Relaxed structures: BaSnS3

In BaSnS3 at 12 GPa, every Ba atom was replaced by Ca, Sr or Pb. Each began in the structure of BaSnS3, and the atoms and the lattice relaxed at 12 GPa within its symmetry.

BaSnS3 (Pm-3m), at 12 GPa, relaxed in r2SCAN (VASP):
{"group": "Pm-3m", "cell": {"a": 4.814}, "sites": [["Ba", "1a", 0, 0, 0], ["S", "3c", 0, 0.5, 0.5], ["Sn", "1b", 0.5, 0.5, 0.5]]}

BaSnS3 (Pm-3m), at 12 GPa, relaxed in PBEsol (Quantum ESPRESSO):
{"group": "Pm-3m", "cell": {"a": 4.788}, "sites": [["Ba", "1a", 0, 0, 0], ["S", "3c", 0, 0.5, 0.5], ["Sn", "1b", 0.5, 0.5, 0.5]]}

BaSnS3 (Pm-3m), at 12 GPa, relaxed in LDA (VASP):
{"group": "Pm-3m", "cell": {"a": 4.764}, "sites": [["Ba", "1a", 0, 0, 0], ["S", "3c", 0, 0.5, 0.5], ["Sn", "1b", 0.5, 0.5, 0.5]]}

BaSnS3 (Pm-3m), at 12 GPa, relaxed in vdW-DF-cx (SIESTA):
{"group": "Pm-3m", "cell": {"a": 4.84}, "sites": [["Ba", "1a", 0, 0, 0], ["S", "3c", 0, 0.5, 0.5], ["Sn", "1b", 0.5, 0.5, 0.5]]}

CaSnS3 (Pm-3m), at 12 GPa, relaxed in r2SCAN (VASP):
{"group": "Pm-3m", "cell": {"a": 4.745}, "sites": [["Ca", "1a", 0, 0, 0], ["S", "3c", 0, 0.5, 0.5], ["Sn", "1b", 0.5, 0.5, 0.5]]}

CaSnS3 (Pm-3m), at 12 GPa, relaxed in PBEsol (Quantum ESPRESSO):
{"group": "Pm-3m", "cell": {"a": 4.729}, "sites": [["Ca", "1a", 0, 0, 0], ["S", "3c", 0, 0.5, 0.5], ["Sn", "1b", 0.5, 0.5, 0.5]]}

CaSnS3 (Pm-3m), at 12 GPa, relaxed in LDA (VASP):
{"group": "Pm-3m", "cell": {"a": 4.71}, "sites": [["Ca", "1a", 0, 0, 0], ["S", "3c", 0, 0.5, 0.5], ["Sn", "1b", 0.5, 0.5, 0.5]]}

CaSnS3 (Pm-3m), at 12 GPa, relaxed in vdW-DF-cx (SIESTA):
{"group": "Pm-3m", "cell": {"a": 4.781}, "sites": [["Ca", "1a", 0, 0, 0], ["S", "3c", 0, 0.5, 0.5], ["Sn", "1b", 0.5, 0.5, 0.5]]}

SrSnS3 (Pm-3m), at 12 GPa, relaxed in r2SCAN (VASP):
{"group": "Pm-3m", "cell": {"a": 4.775}, "sites": [["S", "3c", 0, 0.5, 0.5], ["Sn", "1b", 0.5, 0.5, 0.5], ["Sr", "1a", 0, 0, 0]]}

SrSnS3 (Pm-3m), at 12 GPa, relaxed in PBEsol (Quantum ESPRESSO):
{"group": "Pm-3m", "cell": {"a": 4.754}, "sites": [["S", "3c", 0, 0.5, 0.5], ["Sn", "1b", 0.5, 0.5, 0.5], ["Sr", "1a", 0, 0, 0]]}

SrSnS3 (Pm-3m), at 12 GPa, relaxed in LDA (VASP):
{"group": "Pm-3m", "cell": {"a": 4.735}, "sites": [["S", "3c", 0, 0.5, 0.5], ["Sn", "1b", 0.5, 0.5, 0.5], ["Sr", "1a", 0, 0, 0]]}

SrSnS3 (Pm-3m), at 12 GPa, relaxed in vdW-DF-cx (SIESTA):
{"group": "Pm-3m", "cell": {"a": 4.808}, "sites": [["S", "3c", 0, 0.5, 0.5], ["Sn", "1b", 0.5, 0.5, 0.5], ["Sr", "1a", 0, 0, 0]]}

PbSnS3 (Pm-3m), at 12 GPa, relaxed in r2SCAN (VASP):
{"group": "Pm-3m", "cell": {"a": 4.757}, "sites": [["Pb", "1a", 0, 0, 0], ["S", "3c", 0, 0.5, 0.5], ["Sn", "1b", 0.5, 0.5, 0.5]]}

PbSnS3 (Pm-3m), at 12 GPa, relaxed in PBEsol (Quantum ESPRESSO):
{"group": "Pm-3m", "cell": {"a": 4.735}, "sites": [["Pb", "1a", 0, 0, 0], ["S", "3c", 0, 0.5, 0.5], ["Sn", "1b", 0.5, 0.5, 0.5]]}

PbSnS3 (Pm-3m), at 12 GPa, relaxed in LDA (VASP):
{"group": "Pm-3m", "cell": {"a": 4.714}, "sites": [["Pb", "1a", 0, 0, 0], ["S", "3c", 0, 0.5, 0.5], ["Sn", "1b", 0.5, 0.5, 0.5]]}

PbSnS3 (Pm-3m), at 12 GPa, relaxed in vdW-DF-cx (SIESTA):
{"group": "Pm-3m", "cell": {"a": 4.791}, "sites": [["Pb", "1a", 0, 0, 0], ["S", "3c", 0, 0.5, 0.5], ["Sn", "1b", 0.5, 0.5, 0.5]]}
